Crystal record: NaInHfF6 (P312)

This crystal was derived from NaInTiF6 (P312) by replacing Ti by Sn, then replacing Sn by Hf.

How was it computed?
The geometry is from r2SCAN (our DFT code, 500 eV cutoff) under symmetry constraints. Single-point runs followed with the hybrid HSE06 (our DFT code) and the hybrid r2SCAN0+SOC (our DFT code). Values from PBEsol (our DFT code) follow a separate relaxation.

Computing times, on virtual CPUs of a shared Intel Xeon server
Method | k-points | One run
r2SCAN (our DFT code) | 5×5×5 | 88 s on 1 CPU
PBEsol (our DFT code) | 5×5×5 | 47 s on 1 CPU
rSCAN (GPAW) | 5×5×5 | not given
mTASK (VASP) | 5×5×5 | not given
HSE06 (our DFT code) | 3×3×3 | 95 s on 1 CPU
r2SCAN0+SOC (our DFT code) | 3×3×3 | 6.9 min on 4 CPUs
HSE06+BSE (VASP) | 6×6×5 | not given
One run is the wall time to compute the 9-atom cell from scratch, at fixed geometry with those k-points, plus any analysis of its bands, orbitals and charges, which differs between methods. The time of a method with +BSE in its name includes its semilocal bands and screening, but not the run whose gap it borrows.

r2SCAN0 is a global hybrid on r2SCAN. r2SCAN0 typically makes a semiconductor's gap 0.7 eV too wide.

Where are the atoms?
The crystal is trigonal (P312). Its primitive cell in POSCAR format:
NaInHfF6
1.0
-2.9255 -5.0671 0
5.851 0 0
0 0 5.5776
F Na Hf In
6 1 1 1
Direct
0.3701 0.0629 0.799
0.9371 0.3073 0.799
0.6927 0.6299 0.799
0.9371 0.6299 0.201
0.6927 0.0629 0.201
0.3701 0.3073 0.201
0 0 0
0.6667 0.3333 0
0.3333 0.6667 0.5

Na has 6 F at 2.30 Å; Hf has 6 F at 2.01 Å; In has 6 F at 2.78 Å.

What is known of its stability?
At 0 K, r2SCAN finds no imaginary vibration at the zone centre.

What does the calculation predict?
Property | Method and value
Band gap (eV) | r2SCAN gives 4.59, HSE06 gives 5.30, PBEsol gives 4.25, r2SCAN0+SOC gives 6.18
Formation energy (eV/atom) | r2SCAN gives −3.322, PBEsol gives −3.075
Volume per atom (Å³) | r2SCAN gives 18.37, PBEsol gives 18.40
Mean static permittivity | r2SCAN gives 12.3, PBEsol gives 11.9
Bulk modulus (GPa) | PBEsol gives 22
Harmonic-mean electron mass (m_e) | r2SCAN gives 0.731, PBEsol gives 0.723

In r2SCAN the gap is direct; the valence edge is mainly In s and F p. Local-orbital LDA in the program SIESTA disagrees on the volume per atom, giving 16.03 Å³. Excitons were added by the Bethe-Salpeter equation (HSE06+BSE, in VASP), on PBEsol bands moved rigidly to the gap of HSE06. In tests, such excitons' binding energies lay up to 35% above those of published calculations. The ions are held still. In a polar crystal their screening weakens the real binding, at times severalfold if it is well under 1 eV. The equation's k-mesh and limited bands can put its refractive index 5% off, or 10% near the absorption edge. HSE06's gap is often 1 to 3 eV too narrow in a wide-gap crystal, and about 1 eV in a thin film, which puts the excitons too low by as much, and an index up to 15% too high. In HSE06+BSE, the lowest direct exciton's binding energy is 0.97 eV, the lowest bright exciton's energy is 4.34 eV and the mean refractive index at 589 nm is 1.75. The binding energy counts from the smallest direct gap, and that exciton is bright.